Relaxed structures: ZrTi2N3

Biaxial strain was applied to ZrTi2N3 in the (001) plane. Positive strain is tensile. The atoms and the rest of the lattice relaxed, so that the only stress is the imposed one.

ZrTi2N3 (I4/mmm), -2% biaxial strain in the (001) plane, relaxed in PBEsol:
{"group": "I4/mmm", "cell": {"a": 3.016, "c": 13.118}, "sites": [["N", "2b", 0, 0, 0.5], ["N", "4e", 0, 0, 0.1698], ["Ti", "4e", 0, 0, 0.3265], ["Zr", "2a", 0, 0, 0]]}

ZrTi2N3 (I4/mmm), -1% biaxial strain in the (001) plane, relaxed in PBEsol:
{"group": "I4/mmm", "cell": {"a": 3.047, "c": 13.06}, "sites": [["N", "2b", 0, 0, 0.5], ["N", "4e", 0, 0, 0.17], ["Ti", "4e", 0, 0, 0.3268], ["Zr", "2a", 0, 0, 0]]}

ZrTi2N3 (I4/mmm), +1% biaxial strain in the (001) plane, relaxed in PBEsol:
{"group": "I4/mmm", "cell": {"a": 3.109, "c": 12.95}, "sites": [["N", "2b", 0, 0, 0.5], ["N", "4e", 0, 0, 0.1704], ["Ti", "4e", 0, 0, 0.3273], ["Zr", "2a", 0, 0, 0]]}

ZrTi2N3 (I4/mmm), +2% biaxial strain in the (001) plane, relaxed in PBEsol:
{"group": "I4/mmm", "cell": {"a": 3.14, "c": 12.899}, "sites": [["N", "2b", 0, 0, 0.5], ["N", "4e", 0, 0, 0.1707], ["Ti", "4e", 0, 0, 0.3276], ["Zr", "2a", 0, 0, 0]]}

ZrTi2N3 (I4/mmm), +2% biaxial strain in the (001) plane, other dimensions held, relaxed in PBEsol:
{"group": "I4/mmm", "cell": {"a": 3.14, "c": 13.004}, "sites": [["N", "2b", 0, 0, 0.5], ["N", "4e", 0, 0, 0.1705], ["Ti", "4e", 0, 0, 0.3271], ["Zr", "2a", 0, 0, 0]]}
